Relaxed structures: Ta3Ru5B2

A uniaxial stress strained Ta3Ru5B2 along [110]. Positive strain is tensile. Indices refer to the conventional cell of the ordered crystal (P4/mbm). The atoms and the rest of the lattice relaxed, so that the only stress is the imposed one.

Ta3Ru5B2 (P4/mbm), -1.2% uniaxial strain along [110], relaxed in PBE (doubtful: the k-mesh, or the interpolation on it, may be too coarse):
{"group": "Cmmm", "cell": {"a": 13.205, "b": 13.414, "c": 3.014}, "sites": [["B", "4g", 0.1216, 0.5, 0], ["B", "4i", 0, 0.1209, 0], ["Ru", "2c", 0, 0.5, 0.5], ["Ru", "2d", 0, 0, 0.5], ["Ru", "8q", 0.1053, 0.176, 0.5], ["Ru", "8q", 0.1764, 0.3948, 0.5], ["Ta", "4e", 0.25, 0.25, 0], ["Ta", "4g", 0.1766, 0, 0], ["Ta", "4i", 0, 0.3238, 0]]}

Ta3Ru5B2 (P4/mbm), -2.4% uniaxial strain along [110], relaxed in PBE (doubtful: the k-mesh, or the interpolation on it, may be too coarse):
{"group": "Cmmm", "cell": {"a": 13.044, "b": 13.461, "c": 3.024}, "sites": [["B", "4g", 0.1221, 0.5, 0], ["B", "4i", 0, 0.1206, 0], ["Ru", "2c", 0, 0.5, 0.5], ["Ru", "2d", 0, 0, 0.5], ["Ru", "8q", 0.1055, 0.1759, 0.5], ["Ru", "8q", 0.1766, 0.3948, 0.5], ["Ta", "4e", 0.25, 0.25, 0], ["Ta", "4g", 0.1767, 0, 0], ["Ta", "4i", 0, 0.3241, 0]]}

Ta3Ru5B2 (P4/mbm), -3.6% uniaxial strain along [110], relaxed in PBE:
{"group": "Cmmm", "cell": {"a": 12.884, "b": 13.482, "c": 3.044}, "sites": [["B", "4g", 0.1223, 0.5, 0], ["B", "4i", 0, 0.1202, 0], ["Ru", "2c", 0, 0.5, 0.5], ["Ru", "2d", 0, 0, 0.5], ["Ru", "8q", 0.1056, 0.176, 0.5], ["Ru", "8q", 0.177, 0.395, 0.5], ["Ta", "4e", 0.25, 0.25, 0], ["Ta", "4g", 0.1764, 0, 0], ["Ta", "4i", 0, 0.3246, 0]]}

Ta3Ru5B2 (P4/mbm), -3.6% uniaxial strain along [110], other dimensions held, relaxed in PBE:
{"group": "Cmmm", "cell": {"a": 12.884, "b": 13.365, "c": 3.007}, "sites": [["B", "4g", 0.1223, 0.5, 0], ["B", "4i", 0, 0.1205, 0], ["Ru", "2c", 0, 0.5, 0.5], ["Ru", "2d", 0, 0, 0.5], ["Ru", "8q", 0.1057, 0.1759, 0.5], ["Ru", "8q", 0.1767, 0.3946, 0.5], ["Ta", "4e", 0.25, 0.25, 0], ["Ta", "4g", 0.1766, 0, 0], ["Ta", "4i", 0, 0.3242, 0]]}
